Relaxed structures: IrSn2

In IrSn2, one Ir atom in 8 was replaced by Co or Pt. All runs used one cell of 24 atoms, in which the atoms and the lattice relaxed.

Co substituting for Ir in IrSn2 (Fm-3m), 1 in 8, relaxed in r2SCAN:
{"group": "Fm-3m", "cell": {"a": 12.673}, "sites": [["Co", "4a", 0, 0, 0], ["Ir", "4b", 0, 0, 0.5], ["Ir", "24d", 0, 0.25, 0.25], ["Sn", "32f", 0.1222, 0.1222, 0.1222], ["Sn", "32f", 0.1252, 0.1252, 0.3748]]}

Co substituting for Ir in IrSn2 (Fm-3m), 1 in 8, relaxed in PBEsol:
{"group": "Fm-3m", "cell": {"a": 12.636}, "sites": [["Co", "4a", 0, 0, 0], ["Ir", "4b", 0, 0, 0.5], ["Ir", "24d", 0, 0.25, 0.25], ["Sn", "32f", 0.1221, 0.1221, 0.1221], ["Sn", "32f", 0.1252, 0.1252, 0.3748]]}

Co substituting for Ir in IrSn2 (Fm-3m), 1 in 8, relaxed in HSE06:
{"group": "Fm-3m", "cell": {"a": 12.63}, "sites": [["Co", "4a", 0, 0, 0], ["Ir", "4b", 0, 0, 0.5], ["Ir", "24d", 0, 0.25, 0.25], ["Sn", "32f", 0.1222, 0.1222, 0.1222], ["Sn", "32f", 0.1252, 0.1252, 0.3748]]}

Pt substituting for Ir in IrSn2 (Fm-3m), 1 in 8, relaxed in r2SCAN:
{"group": "Fm-3m", "cell": {"a": 12.749}, "sites": [["Ir", "4b", 0, 0, 0.5], ["Ir", "24d", 0, 0.25, 0.25], ["Pt", "4a", 0, 0, 0], ["Sn", "32f", 0.1247, 0.1247, 0.3753], ["Sn", "32f", 0.1265, 0.1265, 0.1265]]}

Pt substituting for Ir in IrSn2 (Fm-3m), 1 in 8, relaxed in PBEsol:
{"group": "Fm-3m", "cell": {"a": 12.718}, "sites": [["Ir", "4b", 0, 0, 0.5], ["Ir", "24d", 0, 0.25, 0.25], ["Pt", "4a", 0, 0, 0], ["Sn", "32f", 0.1247, 0.1247, 0.3753], ["Sn", "32f", 0.1265, 0.1265, 0.1265]]}

Pt substituting for Ir in IrSn2 (Fm-3m), 1 in 8, relaxed in HSE06:
{"group": "Fm-3m", "cell": {"a": 12.699}, "sites": [["Ir", "4b", 0, 0, 0.5], ["Ir", "24d", 0, 0.25, 0.25], ["Pt", "4a", 0, 0, 0], ["Sn", "32f", 0.1246, 0.1246, 0.3754], ["Sn", "32f", 0.1266, 0.1266, 0.1266]]}
